Computed properties of TaMo4N5 (Amm2)

TaMo4N5 was built from TaW4N5 (Amm2; itself made from WN by substitution) by replacing W by Mo.

Our DFT code relaxed the cell in r2SCAN, with our DFT code's soft PAW datasets, plane waves to 500 eV, Gaussian smearing of 0.1 eV. A copy was also relaxed with the hybrid HSE06 (our DFT code).

Computing times, on virtual CPUs of a shared AMD EPYC server
Method | k-points | One run
r2SCAN (our DFT code) | 11×7×7 | 72 s on 1 CPU
r2SCAN+SOC (our DFT code) | 11×7×7 | 2 min on 2 CPUs
OFR2 (VASP) | 11×7×7 | not given
HSE06 (our DFT code) | 10×7×7 | 77 s on 8 CPUs
One run is the wall time to compute the 10-atom cell from scratch, at fixed geometry with those k-points, plus any analysis of its bands, orbitals and charges, which differs between methods.

The resistivity is only the part that phonons cause in a perfect, ordered crystal, by the Boltzmann equation with harmonic phonons and no thermal expansion. In tests, half of 74 compounds measured 1.1 to 2 times r2SCAN's value, or 1.2 to 2.1 times PBEsol's, in part from their defects. A quarter measured more, carbides often several times as much, and a few about a third less than was computed. Spin-orbit coupling is left out, and can matter with Ta: in tests with Ta, W, Re, Ir and Pt, leaving it out put the resistivity 4 to 36% low. With a mean free path under about 3 nm a real metal's resistivity begins to saturate. That is left out, and may be why PBEsol puts titanium's and vanadium's about 25% high. Vanadium's is 60% high in r2SCAN, which makes its coupling too strong. The mean over directions is the inverse of the mean conductivity, and is near a polycrystal's value. HSE06 tends to make a metal's bands too wide and its moments too large, so a GGA is often nearer to measurement.

{"space_group": "Amm2 (No. 38)", "abc_angstrom": [2.852, 14.38, 4.982], "angles": [90, 90, 90], "sites": [["N", "4d", 0, 0.2001, 0.4668], ["N", "4d", 0, 0.4006, 0.4654], ["N", "2a", 0, 0, 0.4693], ["Ta", "2b", 0.5, 0, 0.8002], ["Mo", "4e", 0.5, 0.298, 0.2985], ["Mo", "4e", 0.5, 0.1008, 0.3012]]}

Property | Method and value
Formation energy (eV/atom) | r2SCAN gives −0.594, HSE06 gives −0.460
Volume per atom (Å³) | r2SCAN gives 10.22, HSE06 gives 10.02
Resistivity from phonons at 300 K (mean over directions), in μΩ cm | r2SCAN gives 47.0

It has no band gap in r2SCAN, and the states at the Fermi level are mainly Mo d. It has none in HSE06 either.

At 0 K, r2SCAN finds no imaginary vibration in a supercell of 200 atoms.